Relaxed structures: C20H14F4O4

Hydrostatic pressure was applied to C20H14F4O4. The atoms and the lattice relaxed at each pressure.

C20H14F4O4 (P-1), relaxed in r2SCAN+D3(BJ) (doubtful: two programs disagree under rVV10):
{"group": "P-1", "cell": {"a": 3.989, "b": 10.155, "c": 10.516, "alpha": 101.12, "beta": 93.78, "gamma": 95.57}, "sites": [["C", "2i", 0.0044, 0.4048, 0.3323], ["C", "2i", 0.0163, 0.2188, 0.8839], ["C", "2i", 0.0506, 0.2371, 0.7572], ["C", "2i", 0.0767, 0.5015, 0.4404], ["C", "2i", 0.1005, 0.8621, 0.3441], ["C", "2i", 0.1644, 0.4175, 0.2129], ["C", "2i", 0.166, 0.8975, 0.0939], ["C", "2i", 0.1913, 0.3255, 0.9925], ["C", "2i", 0.2827, 0.9795, 0.3274], ["C", "2i", 0.3088, 0.9932, 0.2003], ["F", "2i", 0.0716, 0.843, 0.467], ["F", "2i", 0.4844, 0.1069, 0.1799], ["H", "2i", 0.1768, 0.6828, 0.6711], ["H", "2i", 0.1827, 0.4255, 0.97], ["H", "2i", 0.1944, 0.3261, 0.7383], ["H", "2i", 0.199, 0.9127, 0.9965], ["H", "2i", 0.2585, 0.5874, 0.437], ["H", "2i", 0.399, 0.056, 0.4082], ["H", "2i", 0.4577, 0.3112, 0.0081], ["O", "2i", 0.0365, 0.3193, 0.1115], ["O", "2i", 0.3849, 0.5056, 0.2035]]}

C20H14F4O4 (P-1), relaxed in rVV10 (doubtful: two programs disagree under rVV10):
{"group": "P-1", "cell": {"a": 3.976, "b": 10.097, "c": 10.588, "alpha": 101.05, "beta": 93.98, "gamma": 95.46}, "sites": [["C", "2i", 0.0069, 0.4043, 0.3324], ["C", "2i", 0.0178, 0.2173, 0.883], ["C", "2i", 0.0519, 0.236, 0.7564], ["C", "2i", 0.0772, 0.5021, 0.4407], ["C", "2i", 0.1028, 0.8636, 0.3449], ["C", "2i", 0.1671, 0.4181, 0.2134], ["C", "2i", 0.1686, 0.9, 0.0952], ["C", "2i", 0.1959, 0.3246, 0.9918], ["C", "2i", 0.2883, 0.9821, 0.3288], ["C", "2i", 0.3144, 0.9961, 0.2018], ["F", "2i", 0.0742, 0.8432, 0.469], ["F", "2i", 0.4967, 0.1117, 0.1815], ["H", "2i", 0.1732, 0.6851, 0.6715], ["H", "2i", 0.1878, 0.4261, 0.9698], ["H", "2i", 0.1987, 0.3256, 0.7377], ["H", "2i", 0.2027, 0.9154, 0.998], ["H", "2i", 0.258, 0.5899, 0.438], ["H", "2i", 0.4074, 0.059, 0.4096], ["H", "2i", 0.4644, 0.3096, 0.0083], ["O", "2i", 0.0381, 0.318, 0.1112], ["O", "2i", 0.3885, 0.5083, 0.204]]}

C20H14F4O4 (P-1), relaxed in HSE06+D3(BJ):
{"group": "P-1", "cell": {"a": 4.063, "b": 10.386, "c": 10.564, "alpha": 102.16, "beta": 93.28, "gamma": 96.69}, "sites": [["C", "2i", 0.0055, 0.406, 0.3324], ["C", "2i", 0.0198, 0.22, 0.8855], ["C", "2i", 0.0512, 0.2377, 0.7598], ["C", "2i", 0.0762, 0.5016, 0.4405], ["C", "2i", 0.1003, 0.8602, 0.3422], ["C", "2i", 0.1606, 0.8944, 0.0934], ["C", "2i", 0.1658, 0.4186, 0.2136], ["C", "2i", 0.195, 0.3257, 0.9947], ["C", "2i", 0.2805, 0.9759, 0.3261], ["C", "2i", 0.305, 0.9894, 0.1999], ["F", "2i", 0.0745, 0.842, 0.4635], ["F", "2i", 0.4779, 0.1006, 0.1807], ["H", "2i", 0.1733, 0.681, 0.6722], ["H", "2i", 0.191, 0.9093, 0.9965], ["H", "2i", 0.191, 0.4234, 0.9729], ["H", "2i", 0.1935, 0.3257, 0.7417], ["H", "2i", 0.256, 0.5868, 0.4382], ["H", "2i", 0.3972, 0.0518, 0.4072], ["H", "2i", 0.4557, 0.3119, 0.0089], ["O", "2i", 0.0436, 0.3209, 0.1124], ["O", "2i", 0.3817, 0.5062, 0.2057]]}

C20H14F4O4 (P-1), at 0.5 GPa, relaxed in r2SCAN+D3(BJ) (doubtful: two programs disagree under rVV10):
{"group": "P-1", "cell": {"a": 3.881, "b": 10.054, "c": 10.437, "alpha": 100.24, "beta": 94.12, "gamma": 95.19}, "sites": [["C", "2i", 0.0046, 0.4026, 0.3331], ["C", "2i", 0.0136, 0.2183, 0.8827], ["C", "2i", 0.0507, 0.2379, 0.7553], ["C", "2i", 0.0767, 0.5013, 0.4397], ["C", "2i", 0.0999, 0.8614, 0.3463], ["C", "2i", 0.1627, 0.4161, 0.212], ["C", "2i", 0.1711, 0.8994, 0.0949], ["C", "2i", 0.189, 0.3254, 0.9914], ["C", "2i", 0.284, 0.9804, 0.3296], ["C", "2i", 0.313, 0.9953, 0.2018], ["F", "2i", 0.0681, 0.8407, 0.4699], ["F", "2i", 0.4911, 0.1104, 0.1815], ["H", "2i", 0.1725, 0.4262, 0.9682], ["H", "2i", 0.1757, 0.6865, 0.668], ["H", "2i", 0.197, 0.3279, 0.7363], ["H", "2i", 0.2068, 0.9154, 0.9971], ["H", "2i", 0.2578, 0.5884, 0.4338], ["H", "2i", 0.3999, 0.0571, 0.4105], ["H", "2i", 0.4643, 0.3129, 0.0068], ["O", "2i", 0.0343, 0.3168, 0.1114], ["O", "2i", 0.3826, 0.5063, 0.2006]]}

C20H14F4O4 (P-1), at 0.5 GPa, relaxed in rVV10 (doubtful: two programs disagree under rVV10):
{"group": "P-1", "cell": {"a": 3.9, "b": 9.967, "c": 10.499, "alpha": 100.19, "beta": 93.98, "gamma": 95.02}, "sites": [["C", "2i", 0.0072, 0.4018, 0.3329], ["C", "2i", 0.0158, 0.217, 0.881], ["C", "2i", 0.052, 0.2375, 0.7537], ["C", "2i", 0.0782, 0.5013, 0.44], ["C", "2i", 0.1028, 0.8617, 0.3479], ["C", "2i", 0.1672, 0.4156, 0.2123], ["C", "2i", 0.1731, 0.9016, 0.0969], ["C", "2i", 0.1944, 0.3241, 0.9899], ["C", "2i", 0.29, 0.9817, 0.3315], ["C", "2i", 0.3184, 0.9974, 0.2039], ["F", "2i", 0.0722, 0.8393, 0.4728], ["F", "2i", 0.4963, 0.8857, 0.8166], ["H", "2i", 0.1743, 0.6882, 0.6687], ["H", "2i", 0.1818, 0.4271, 0.9677], ["H", "2i", 0.2012, 0.3282, 0.7347], ["H", "2i", 0.2094, 0.9181, 0.999], ["H", "2i", 0.2609, 0.5893, 0.4349], ["H", "2i", 0.4092, 0.0586, 0.4123], ["H", "2i", 0.4688, 0.3096, 0.0057], ["O", "2i", 0.0365, 0.3153, 0.1106], ["O", "2i", 0.39, 0.5069, 0.2011]]}

C20H14F4O4 (P-1), at 0.5 GPa, relaxed in HSE06+D3(BJ):
{"group": "P-1", "cell": {"a": 3.951, "b": 10.21, "c": 10.503, "alpha": 101.63, "beta": 93.24, "gamma": 96.09}, "sites": [["C", "2i", 0.0093, 0.4028, 0.3332], ["C", "2i", 0.0199, 0.2187, 0.8839], ["C", "2i", 0.0525, 0.2383, 0.7579], ["C", "2i", 0.0774, 0.5011, 0.4399], ["C", "2i", 0.101, 0.8596, 0.3444], ["C", "2i", 0.1638, 0.8976, 0.0951], ["C", "2i", 0.1697, 0.4158, 0.213], ["C", "2i", 0.1972, 0.3246, 0.9933], ["C", "2i", 0.2838, 0.9772, 0.3286], ["C", "2i", 0.3095, 0.9925, 0.2021], ["F", "2i", 0.0743, 0.8392, 0.4662], ["F", "2i", 0.486, 0.1056, 0.1832], ["H", "2i", 0.1684, 0.6862, 0.6693], ["H", "2i", 0.188, 0.4243, 0.972], ["H", "2i", 0.1961, 0.9135, 0.9979], ["H", "2i", 0.1973, 0.3278, 0.74], ["H", "2i", 0.2563, 0.5879, 0.4353], ["H", "2i", 0.402, 0.0533, 0.41], ["H", "2i", 0.466, 0.311, 0.0064], ["O", "2i", 0.045, 0.3175, 0.112], ["O", "2i", 0.3878, 0.505, 0.2037]]}

C20H14F4O4 (P-1), at 1 GPa, relaxed in r2SCAN+D3(BJ) (doubtful: two programs disagree under rVV10):
{"group": "P-1", "cell": {"a": 3.818, "b": 9.936, "c": 10.377, "alpha": 99.67, "beta": 94.1, "gamma": 94.84}, "sites": [["C", "2i", 0.005, 0.4006, 0.3336], ["C", "2i", 0.0116, 0.2179, 0.8812], ["C", "2i", 0.0507, 0.239, 0.7535], ["C", "2i", 0.0777, 0.5007, 0.4393], ["C", "2i", 0.1004, 0.8601, 0.3485], ["C", "2i", 0.1632, 0.4142, 0.2113], ["C", "2i", 0.1758, 0.901, 0.0963], ["C", "2i", 0.188, 0.3249, 0.9901], ["C", "2i", 0.2864, 0.9804, 0.3318], ["C", "2i", 0.3175, 0.9967, 0.2037], ["F", "2i", 0.0667, 0.8377, 0.4726], ["F", "2i", 0.4984, 0.113, 0.1834], ["H", "2i", 0.1684, 0.427, 0.9669], ["H", "2i", 0.1769, 0.689, 0.666], ["H", "2i", 0.1994, 0.3299, 0.7345], ["H", "2i", 0.2137, 0.9179, 0.9982], ["H", "2i", 0.2606, 0.5882, 0.4317], ["H", "2i", 0.4026, 0.0572, 0.4128], ["H", "2i", 0.4682, 0.3126, 0.005], ["O", "2i", 0.033, 0.3147, 0.111], ["O", "2i", 0.3848, 0.5053, 0.1987]]}

C20H14F4O4 (P-1), at 1 GPa, relaxed in rVV10 (doubtful: two programs disagree under rVV10):
{"group": "P-1", "cell": {"a": 3.857, "b": 9.83, "c": 10.44, "alpha": 99.49, "beta": 94.37, "gamma": 94.54}, "sites": [["C", "2i", 0.007, 0.4005, 0.3333], ["C", "2i", 0.0144, 0.2167, 0.8801], ["C", "2i", 0.0534, 0.2378, 0.7522], ["C", "2i", 0.0791, 0.5009, 0.4399], ["C", "2i", 0.1017, 0.8617, 0.3496], ["C", "2i", 0.1667, 0.4146, 0.212], ["C", "2i", 0.1773, 0.9028, 0.0975], ["C", "2i", 0.193, 0.3241, 0.9892], ["C", "2i", 0.2913, 0.9827, 0.3329], ["C", "2i", 0.3223, 0.9989, 0.2047], ["F", "2i", 0.0685, 0.8384, 0.475], ["F", "2i", 0.4893, 0.8834, 0.816], ["H", "2i", 0.1762, 0.6899, 0.6676], ["H", "2i", 0.1781, 0.4285, 0.9663], ["H", "2i", 0.2055, 0.329, 0.733], ["H", "2i", 0.2162, 0.9196, 0.9992], ["H", "2i", 0.2638, 0.5894, 0.434], ["H", "2i", 0.4104, 0.06, 0.4138], ["H", "2i", 0.4707, 0.3094, 0.0057], ["O", "2i", 0.0343, 0.3143, 0.1102], ["O", "2i", 0.391, 0.5067, 0.2002]]}

C20H14F4O4 (P-1), at 1 GPa, relaxed in HSE06+D3(BJ):
{"group": "P-1", "cell": {"a": 3.868, "b": 10.077, "c": 10.417, "alpha": 100.75, "beta": 93.3, "gamma": 95.65}, "sites": [["C", "2i", 0.0067, 0.4011, 0.3335], ["C", "2i", 0.0163, 0.2183, 0.882], ["C", "2i", 0.0515, 0.2395, 0.7552], ["C", "2i", 0.0776, 0.5005, 0.4391], ["C", "2i", 0.1013, 0.8584, 0.3474], ["C", "2i", 0.1666, 0.4142, 0.2115], ["C", "2i", 0.1692, 0.8995, 0.0966], ["C", "2i", 0.1934, 0.3245, 0.9914], ["C", "2i", 0.2852, 0.9777, 0.3312], ["C", "2i", 0.3135, 0.9945, 0.204], ["F", "2i", 0.0725, 0.8363, 0.4698], ["F", "2i", 0.492, 0.1091, 0.1848], ["H", "2i", 0.1735, 0.6882, 0.667], ["H", "2i", 0.1793, 0.4252, 0.9694], ["H", "2i", 0.1983, 0.3301, 0.7371], ["H", "2i", 0.2037, 0.9164, 0.9988], ["H", "2i", 0.2593, 0.5875, 0.4323], ["H", "2i", 0.4026, 0.054, 0.4126], ["H", "2i", 0.4687, 0.3116, 0.0043], ["O", "2i", 0.0403, 0.3155, 0.1112], ["O", "2i", 0.3863, 0.5044, 0.2004]]}

C20H14F4O4 (P-1), at 2 GPa, relaxed in r2SCAN+D3(BJ):
{"group": "P-1", "cell": {"a": 3.747, "b": 9.707, "c": 10.29, "alpha": 98.69, "beta": 94.51, "gamma": 94.08}, "sites": [["C", "2i", 0.0057, 0.398, 0.3342], ["C", "2i", 0.0093, 0.2172, 0.8795], ["C", "2i", 0.0524, 0.2398, 0.7511], ["C", "2i", 0.0796, 0.5, 0.439], ["C", "2i", 0.0998, 0.8594, 0.3513], ["C", "2i", 0.1645, 0.4118, 0.2109], ["C", "2i", 0.1835, 0.9032, 0.0978], ["C", "2i", 0.187, 0.3244, 0.9888], ["C", "2i", 0.2903, 0.9815, 0.3344], ["C", "2i", 0.3256, 0.9991, 0.2056], ["F", "2i", 0.062, 0.8353, 0.476], ["F", "2i", 0.4869, 0.8833, 0.8146], ["H", "2i", 0.1652, 0.4291, 0.9651], ["H", "2i", 0.1796, 0.6923, 0.6642], ["H", "2i", 0.2063, 0.3317, 0.7321], ["H", "2i", 0.2251, 0.9209, 0.9991], ["H", "2i", 0.2662, 0.588, 0.4302], ["H", "2i", 0.4073, 0.0587, 0.4155], ["H", "2i", 0.4724, 0.3112, 0.0042], ["O", "2i", 0.0306, 0.3124, 0.1103], ["O", "2i", 0.3896, 0.504, 0.1975]]}

C20H14F4O4 (P-1), at 2 GPa, relaxed in rVV10:
{"group": "P-1", "cell": {"a": 3.781, "b": 9.654, "c": 10.359, "alpha": 98.64, "beta": 94.68, "gamma": 93.87}, "sites": [["C", "2i", 0.0085, 0.398, 0.334], ["C", "2i", 0.0129, 0.2164, 0.8786], ["C", "2i", 0.0548, 0.2388, 0.75], ["C", "2i", 0.0808, 0.5002, 0.4396], ["C", "2i", 0.101, 0.8609, 0.352], ["C", "2i", 0.1678, 0.4125, 0.2114], ["C", "2i", 0.1829, 0.9044, 0.0987], ["C", "2i", 0.1927, 0.3239, 0.988], ["C", "2i", 0.2937, 0.9834, 0.3351], ["C", "2i", 0.3279, 0.0006, 0.2063], ["F", "2i", 0.0648, 0.836, 0.4781], ["F", "2i", 0.4785, 0.8806, 0.8146], ["H", "2i", 0.1744, 0.4303, 0.9648], ["H", "2i", 0.1765, 0.6932, 0.6654], ["H", "2i", 0.2107, 0.3308, 0.7306], ["H", "2i", 0.2249, 0.9218, 0.9999], ["H", "2i", 0.2678, 0.5893, 0.4321], ["H", "2i", 0.4133, 0.0611, 0.416], ["H", "2i", 0.4764, 0.3088, 0.0046], ["O", "2i", 0.0331, 0.3121, 0.1097], ["O", "2i", 0.3936, 0.5059, 0.1985]]}

C20H14F4O4 (P-1), at 2 GPa, relaxed in HSE06+D3(BJ):
{"group": "P-1", "cell": {"a": 3.771, "b": 9.848, "c": 10.316, "alpha": 99.5, "beta": 94.26, "gamma": 94.77}, "sites": [["C", "2i", 0.0094, 0.3982, 0.3347], ["C", "2i", 0.0127, 0.2175, 0.881], ["C", "2i", 0.0537, 0.2396, 0.7533], ["C", "2i", 0.0787, 0.5002, 0.4389], ["C", "2i", 0.099, 0.8588, 0.3497], ["C", "2i", 0.167, 0.4123, 0.2115], ["C", "2i", 0.1787, 0.9018, 0.0974], ["C", "2i", 0.1907, 0.3243, 0.9908], ["C", "2i", 0.2879, 0.9797, 0.3334], ["C", "2i", 0.3224, 0.9972, 0.2054], ["F", "2i", 0.0642, 0.8353, 0.4731], ["F", "2i", 0.4924, 0.8869, 0.8137], ["H", "2i", 0.1697, 0.4272, 0.9676], ["H", "2i", 0.1699, 0.6929, 0.6639], ["H", "2i", 0.2062, 0.3311, 0.7351], ["H", "2i", 0.2181, 0.9193, 0.999], ["H", "2i", 0.2597, 0.5889, 0.4301], ["H", "2i", 0.4047, 0.0567, 0.415], ["H", "2i", 0.4743, 0.3119, 0.0045], ["O", "2i", 0.038, 0.3131, 0.1113], ["O", "2i", 0.3872, 0.5046, 0.199]]}
